LaY2NO2 (P-3m1)

LaY2NO2 was modelled from LaSc2NO2 (P-3m1) by replacing Sc by Y.

Method
r2SCAN: meta-GGA DFT, gave the structure
PBEsol: plane-wave DFT, relaxed for itself

Computing times, on virtual CPUs of a shared AMD EPYC server
Method | k-points | One run
r2SCAN | 13×13×4 | 38 s on 1 CPU
PBEsol | 13×13×4 | 22 s on 1 CPU
r2SCAN+SOC | 13×13×4 | 58 s on 1 CPU
HSE06 | 11×11×3 | 33 s on 4 CPUs
One run is the wall time to compute the 6-atom cell from scratch, at fixed geometry with those k-points, plus any analysis of its bands, orbitals and charges, which differs between methods.

The plasma energy is the unscreened one, from the bands' slopes on the Fermi surface, which was sampled on a fine grid of its own, and not on the k-mesh. It is not the plasmon's energy, which is shifted by transitions between bands. Among metals that have been measured, Drude fits to optical data mostly come within 10% of such values for simple and noble metals. They are up to about 40% lower for transition metals and their compounds, and lower still for strongly correlated ones. The mean over directions is a root mean square. The resistivity is only the part that phonons cause in a perfect, ordered crystal, by the Boltzmann equation with harmonic phonons and no thermal expansion. In tests, half of 74 compounds measured 1.1 to 2 times r2SCAN's value, or 1.2 to 2.1 times PBEsol's, in part from their defects. A quarter measured more, carbides often several times as much, and a few about a third less than was computed. Oxides are less sure: in IrO₂, both functionals give only about a quarter of a clean crystal's value. The mean over directions is the inverse of the mean conductivity, and is near a polycrystal's value.

Structure
data_LaY2NO2
_symmetry_space_group_name_H-M 'P-3m1'
_symmetry_Int_Tables_number 164
_cell_length_a 3.455
_cell_length_b 3.455
_cell_length_c 8.806
_cell_angle_alpha 90
_cell_angle_beta 90
_cell_angle_gamma 120
loop_
_atom_site_label
_atom_site_fract_x
_atom_site_fract_y
_atom_site_fract_z
N1 0 0 0.5
O1 0.6667 0.3333 0.2026
Y1 0.3333 0.6667 0.3418
La1 0 0 0

Properties
Property | Method and value
Formation energy (eV/atom) | r2SCAN gives −2.782, PBEsol gives −2.660
Volume per atom (Å³) | r2SCAN gives 15.17, PBEsol gives 14.68
Resistivity from phonons at 300 K (mean over directions), in μΩ cm | r2SCAN gives 19.9, PBEsol gives 20.7
Drude plasma energy (mean over directions), in eV | r2SCAN gives 3.31, PBEsol gives 4.14

It has no band gap in r2SCAN, and the states at the Fermi level are mainly La d and Y d. It has none in HSE06 either.

Stability
At 0 K, r2SCAN finds no imaginary vibration in a supercell of 300 atoms.